Computed properties of Bi2Se2IBr (Pm)

This crystal was built from BiSeI (P21/m) by replacing 50% of the I by Br in an ordered pattern.

How was it computed?
HSE06+D3: hybrid DFT (VASP), gave the structure
r2SCAN+D3(BJ): meta-GGA DFT (our DFT code), relaxed for itself
MACE-MPA-0+D3(BJ): machine-learned potential, relaxed for itself

Computing times, on virtual CPUs of a shared AMD EPYC server
Method | k-points | One run
HSE06+D3 (VASP) | 2×3×2 | not given
r2SCAN+D3(BJ) (our DFT code) | 4×6×3 | 66 s on 1 CPU
TASK (VASP) | 4×6×3 | not given
r2SCAN+D4 (VASP) | 4×6×3 | not given
DD-r2SCANH (our DFT code) | 2×3×2 | 65 s on 1 CPU
MACE-MPA-0+D3(BJ) | n/a | under 1 s on 1 CPU
One run is the wall time to compute the 6-atom cell from scratch, at fixed geometry with those k-points, plus any analysis of its bands, orbitals and charges, which differs between methods. One run of DD-r2SCANH (our DFT code) leaves out the run for its permittivity. Semilocal runs correct the energies, forces and stresses of HSE06+D3 (VASP) for a coarse k-mesh, and a single run's time leaves them out.

Spin-orbit coupling is left out of the properties listed below, though the crystal holds Bi and I. The formation energy's elemental references include the Br2 molecule and the I2 molecule. HSE06+D3 (VASP): In tests on layered crystals, this functional mostly had a layer's own lattice within 1%, but put the layers 2 to 3% too far apart. The HSE06+D3 k-mesh is coarse, which can put its gap about 0.1 eV off.

Where are the atoms?
The crystal is monoclinic (Pm). Its primitive cell in fractional coordinates:
a, b, c = 6.671, 4.191, 7.439 Å; α, β, γ = 90°, 90.84°, 90°
Se 0.7481 0.25 0.9259
Se 0.2382 0.75 0.0743
I 0.2838 0.25 0.595
Br 0.7436 0.75 0.4034
Bi 0.0062 0.25 0.2238
Bi 0.9801 0.75 0.7776

What is known of its stability?
At 0 K, HSE06+D3 finds no imaginary vibration at the zone centre.

What does the calculation predict?
Property | HSE06+D3 | r2SCAN+D3(BJ) | MACE-MPA-0+D3(BJ)
Band gap (eV) | 1.90 | 1.57 | n/a
Formation energy (eV/atom) | n/a | −0.662 | −0.688
Volume per atom (Å³) | 34.66 | 34.01 | 33.07
Bulk modulus (GPa) | n/a | n/a | 24
Harmonic-mean electron mass (m_e) | n/a | 0.271 | n/a

In HSE06+D3 the gap is indirect; the conduction edge is mainly Bi p. rVV10 in our DFT code disagrees on the band gap, giving 1.02 eV. LDA in the program GPAW disagrees on the band gap, giving 1.03 eV.